Computed properties of Mo2Sn3Si (Fmm2)

This crystal was built from MoSn2 (I4/mcm) by replacing 25% of the Sn by Pb in an ordered pattern, then replacing Pb by Si.

Structure relaxed by r2SCAN in our DFT code. Relaxed separately: the hybrid HSE06 (our DFT code), PBEsol (our DFT code) and the machine-learned potential PET-OMat-S.

Computing times, on virtual CPUs of a shared AMD EPYC server
Method | k-points | One run
r2SCAN (our DFT code) | 8×8×8 | 83 s on 1 CPU
PBEsol (our DFT code) | 8×8×8 | 39 s on 1 CPU
rSCAN (VASP) | 8×8×8 | not given
HSEsol (our DFT code) | 7×7×7 | 71 s on 4 CPUs
HSE06 (our DFT code) | 7×7×7 | 72 s on 4 CPUs
PET-OMat-S | n/a | under 1 s on 1 CPU
PBEsol+DMFT (w2dynamics) | 8×8×8 | not given
One run is the wall time to compute the 6-atom cell from scratch, at fixed geometry with those k-points, plus any analysis of its bands, orbitals and charges, which differs between methods. DMFT's k-points and times are for primitive cells, which can have fewer atoms, and one run covers its bands and all the iterations of its loop.

HSE06 tends to make a metal's bands too wide and its moments too large, so a GGA is often nearer to measurement. The density of states is a broadened average over interpolated bands, and can be 20% or more from the value at the Fermi level itself.

Property | r2SCAN | HSE06 | PBEsol | PET-OMat-S
Formation energy (eV/atom) | 0.121 | 0.068 | −0.006 | 0.077
Volume per atom (Å³) | 19.43 | 19.13 | 19.03 | 19.68
Bulk modulus (GPa) | n/a | n/a | 141 | 127
Density of states at E_F (states/eV per atom) | 0.38 | 0.25 | 0.44 | n/a
Shear modulus (GPa) | n/a | n/a | 87 | 73
Debye temperature from elasticity (K) | n/a | n/a | 398 | 367
Highest phonon at Γ (cm⁻¹) | 248 | 259 | 257 | 244

It has no band gap in r2SCAN, and the states at the Fermi level are mainly Mo d. It has none in HSEsol or HSE06 either. Dynamical mean-field theory (PBEsol+DMFT in w2dynamics; U = 3.2 eV and J = 0.53 eV on Mo d) describes the paramagnet at 600 K. Such results depend on U and J. The paramagnet is a Fermi liquid. It has a mass enhancement of 1.1 and no large unscreened d moment.

At 0 K, r2SCAN finds no imaginary vibration at the zone centre. In r2SCAN it is unstable against its elements.

The crystal is orthorhombic (Fmm2). Its primitive cell in fractional coordinates:
a, b, c = 5.321, 5.321, 5.44 Å; α, β, γ = 104.34°, 104.34°, 119.56°
Mo 0.7449 0.7449 0.9898
Mo 0.2449 0.2449 0.9898
Si 0.1578 0.6578 0.8156
Sn 0.8577 0.3577 0.2155
Sn 0.652 0.8426 0.4946
Sn 0.3426 0.152 0.4946